Relaxed structures: HAlO2

Biaxial strain was applied to HAlO2 in the (001) plane. Positive strain is tensile. The atoms and the rest of the lattice relaxed, so that the only stress is the imposed one.

HAlO2 (Pmn21), relaxed in PBE+D3(BJ) (GPAW):
{"group": "Pmn2_1", "cell": {"a": 2.855, "b": 4.23, "c": 4.74}, "sites": [["Al", "2a", 0, 0.7278, 0.9926], ["H", "2a", 0, 0.7971, 0.4775], ["O", "2a", 0, 0.5046, 0.6478], ["O", "2a", 0, 0.997, 0.3475]]}

HAlO2 (Pmn21), -1.5% biaxial strain in the (001) plane, relaxed in PBEsol (Quantum ESPRESSO):
{"group": "Pmn2_1", "cell": {"a": 2.794, "b": 4.121, "c": 4.727}, "sites": [["Al", "2a", 0, 0.7368, 0.992], ["H", "2a", 0, 0.7772, 0.4821], ["O", "2a", 0, 0.5087, 0.6444], ["O", "2a", 0, 0.992, 0.3468]]}

HAlO2 (Pmn21), -1.5% biaxial strain in the (001) plane, relaxed in PBE+D3(BJ) (GPAW):
{"group": "Pmn2_1", "cell": {"a": 2.812, "b": 4.168, "c": 4.769}, "sites": [["Al", "2a", 0, 0.731, 0.9921], ["H", "2a", 0, 0.7892, 0.4786], ["O", "2a", 0, 0.5069, 0.6471], ["O", "2a", 0, 0.9946, 0.3477]]}

HAlO2 (Pmn21), -1.5% biaxial strain in the (001) plane, relaxed in r2SCAN+rVV10 (VASP):
{"group": "Pmn2_1", "cell": {"a": 2.783, "b": 4.137, "c": 4.721}, "sites": [["Al", "2a", 0, 0.7303, 0.9921], ["H", "2a", 0, 0.7914, 0.4774], ["O", "2a", 0, 0.5051, 0.6489], ["O", "2a", 0, 0.9956, 0.347]]}

HAlO2 (Pmn21), -1.5% biaxial strain in the (001) plane, relaxed in PBE (CP2K):
{"group": "Pmn2_1", "cell": {"a": 2.813, "b": 4.196, "c": 4.792}, "sites": [["Al", "2a", 0, 0.7266, 0.991], ["H", "2a", 0, 0.7969, 0.4773], ["O", "2a", 0, 0.5045, 0.6481], ["O", "2a", 0, 0.9984, 0.3491]]}

HAlO2 (Pmn21), +1.5% biaxial strain in the (001) plane, relaxed in PBEsol (Quantum ESPRESSO):
{"group": "Pmn2_1", "cell": {"a": 2.879, "b": 4.246, "c": 4.67}, "sites": [["Al", "2a", 0, 0.7291, 0.993], ["H", "2a", 0, 0.7948, 0.4791], ["O", "2a", 0, 0.5044, 0.6463], ["O", "2a", 0, 0.9966, 0.347]]}

HAlO2 (Pmn21), +1.5% biaxial strain in the (001) plane, relaxed in PBE+D3(BJ) (GPAW):
{"group": "Pmn2_1", "cell": {"a": 2.898, "b": 4.295, "c": 4.711}, "sites": [["Al", "2a", 0, 0.7243, 0.9932], ["H", "2a", 0, 0.8054, 0.4768], ["O", "2a", 0, 0.5021, 0.6487], ["O", "2a", 0, 0.9996, 0.3467]]}

HAlO2 (Pmn21), +1.5% biaxial strain in the (001) plane, relaxed in r2SCAN+rVV10 (VASP):
{"group": "Pmn2_1", "cell": {"a": 2.868, "b": 4.263, "c": 4.665}, "sites": [["Al", "2a", 0, 0.724, 0.9932], ["H", "2a", 0, 0.8072, 0.4757], ["O", "2a", 0, 0.0006, 0.3458], ["O", "2a", 0, 0.5, 0.6507]]}

HAlO2 (Pmn21), +1.5% biaxial strain in the (001) plane, relaxed in PBE (CP2K):
{"group": "Pmn2_1", "cell": {"a": 2.898, "b": 4.324, "c": 4.735}, "sites": [["Al", "2a", 0, 0.7202, 0.9921], ["H", "2a", 0, 0.8129, 0.4758], ["O", "2a", 0, 0.0034, 0.3471], ["O", "2a", 0, 0.4992, 0.6504]]}

HAlO2 (Pmn21), +3% biaxial strain in the (001) plane, relaxed in PBEsol (Quantum ESPRESSO):
{"group": "Pmn2_1", "cell": {"a": 2.922, "b": 4.309, "c": 4.642}, "sites": [["Al", "2a", 0, 0.7253, 0.9937], ["H", "2a", 0, 0.8037, 0.4783], ["O", "2a", 0, 0.5019, 0.6474], ["O", "2a", 0, 0.999, 0.346]]}

HAlO2 (Pmn21), +3% biaxial strain in the (001) plane, relaxed in PBE+D3(BJ) (GPAW):
{"group": "Pmn2_1", "cell": {"a": 2.94, "b": 4.358, "c": 4.681}, "sites": [["Al", "2a", 0, 0.7209, 0.9941], ["H", "2a", 0, 0.8142, 0.4763], ["O", "2a", 0, 0.0023, 0.3451], ["O", "2a", 0, 0.4992, 0.65]]}

HAlO2 (Pmn21), +3% biaxial strain in the (001) plane, relaxed in r2SCAN+rVV10 (VASP):
{"group": "Pmn2_1", "cell": {"a": 2.911, "b": 4.326, "c": 4.636}, "sites": [["Al", "2a", 0, 0.7206, 0.9941], ["H", "2a", 0, 0.8157, 0.4753], ["O", "2a", 0, 0.0032, 0.3441], ["O", "2a", 0, 0.4971, 0.652]]}

HAlO2 (Pmn21), +3% biaxial strain in the (001) plane, relaxed in PBE (CP2K):
{"group": "Pmn2_1", "cell": {"a": 2.941, "b": 4.388, "c": 4.707}, "sites": [["Al", "2a", 0, 0.7168, 0.9929], ["H", "2a", 0, 0.8217, 0.4754], ["O", "2a", 0, 0.0064, 0.3451], ["O", "2a", 0, 0.4962, 0.652]]}

HAlO2 (Pmn21), +3% biaxial strain in the (001) plane, other dimensions held, relaxed in PBEsol (Quantum ESPRESSO):
{"group": "Pmn2_1", "cell": {"a": 2.922, "b": 4.309, "c": 4.698}, "sites": [["Al", "2a", 0, 0.7241, 0.9931], ["H", "2a", 0, 0.8054, 0.4774], ["O", "2a", 0, 0.0001, 0.347], ["O", "2a", 0, 0.5016, 0.6479]]}

HAlO2 (Pmn21), +3% biaxial strain in the (001) plane, other dimensions held, relaxed in PBE+D3(BJ) (GPAW):
{"group": "Pmn2_1", "cell": {"a": 2.94, "b": 4.358, "c": 4.74}, "sites": [["Al", "2a", 0, 0.7196, 0.9931], ["H", "2a", 0, 0.8158, 0.4754], ["O", "2a", 0, 0.0037, 0.3464], ["O", "2a", 0, 0.4988, 0.6505]]}

HAlO2 (Pmn21), +3% biaxial strain in the (001) plane, other dimensions held, relaxed in r2SCAN+rVV10 (VASP):
{"group": "Pmn2_1", "cell": {"a": 2.911, "b": 4.326, "c": 4.693}, "sites": [["Al", "2a", 0, 0.7194, 0.9931], ["H", "2a", 0, 0.8172, 0.4744], ["O", "2a", 0, 0.0046, 0.3453], ["O", "2a", 0, 0.4966, 0.6526]]}

HAlO2 (Pmn21), +3% biaxial strain in the (001) plane, other dimensions held, relaxed in PBE (CP2K):
{"group": "Pmn2_1", "cell": {"a": 2.941, "b": 4.388, "c": 4.764}, "sites": [["Al", "2a", 0, 0.7152, 0.9915], ["H", "2a", 0, 0.8239, 0.4747], ["O", "2a", 0, 0.0087, 0.3469], ["O", "2a", 0, 0.4958, 0.6523]]}
